Computed properties of LaZnGa (Ima2)

LaZnGa was derived from LaZnAl (Imm2) by replacing Al by Ga, then relaxing it anew from a structure of space group Ima2.

Our DFT code relaxed the cell in r2SCAN, with our DFT code's soft PAW datasets, plane waves to 500 eV, Gaussian smearing of 0.1 eV. That geometry also served for the hybrid HSE06 (our DFT code) and the hybrid HISS+SOC (our DFT code). A copy was also relaxed with PBEsol (our DFT code).

Computing times, on virtual CPUs of a shared AMD EPYC server
Method | k-points | One run
r2SCAN (our DFT code) | 10×10×10 | 3.3 min on 1 CPU
r2SCAN (VASP) | 10×10×10 | not given
PBEsol (our DFT code) | 10×10×10 | 2.2 min on 1 CPU
rMS-RPBEl (VASP) | 10×10×10 | not given
r2SCAN+SOC (our DFT code) | 10×10×10 | 2.5 min on 4 CPUs
HSE06 (our DFT code) | 8×8×8 | 3 min on 8 CPUs
HISS+SOC (our DFT code) | 8×8×8 | 10 min on 16 CPUs
One run is the wall time to compute the 6-atom cell from scratch, at fixed geometry with those k-points, plus any analysis of its bands, orbitals and charges, which differs between methods.

HSE06 tends to make a metal's bands too wide and its moments too large, so a GGA is often nearer to measurement. HISS+SOC tends to make a metal's bands too wide and its moments too large, so a GGA is often nearer to measurement. HISS is a doubly range-separated hybrid on PBE, with exact exchange only at middle range. The density of states is a broadened average over interpolated bands, and can be 20% or more from the value at the Fermi level itself.

The crystal is orthorhombic (Ima2). Its primitive cell in POSCAR format:
LaZnGa
1.0
-2.3177 3.7954 3.8425
2.3177 -3.7954 3.8425
2.3177 3.7954 -3.8425
Ga Zn La
2 2 2
Direct
0.7879 0.9478 0.3401
0.6077 0.4478 0.6599
0.3936 0.56 0.3336
0.2264 0.06 0.6664
0.217 0.7518 0.9652
0.7867 0.2518 0.0348

Property | Method and value
Formation energy (eV/atom) | r2SCAN gives −0.599, PBEsol gives −0.541
Volume per atom (Å³) | r2SCAN gives 22.53, PBEsol gives 21.64
Bulk modulus (GPa) | PBEsol gives 63
Density of states at E_F (states/eV per atom) | r2SCAN gives 0.38, HSE06 gives 0.31, PBEsol gives 0.48, HISS+SOC gives 0.29
Shear modulus (GPa) | PBEsol gives 42
Debye temperature from elasticity (K) | PBEsol gives 291

It has no band gap in r2SCAN. It has none in HSE06 or HISS+SOC either.

At 0 K, the machine-learned potential PET-OMat-S finds no imaginary vibration in a supercell of 48 atoms. In r2SCAN another structure, of space group C2/m, lies 13 meV/atom lower.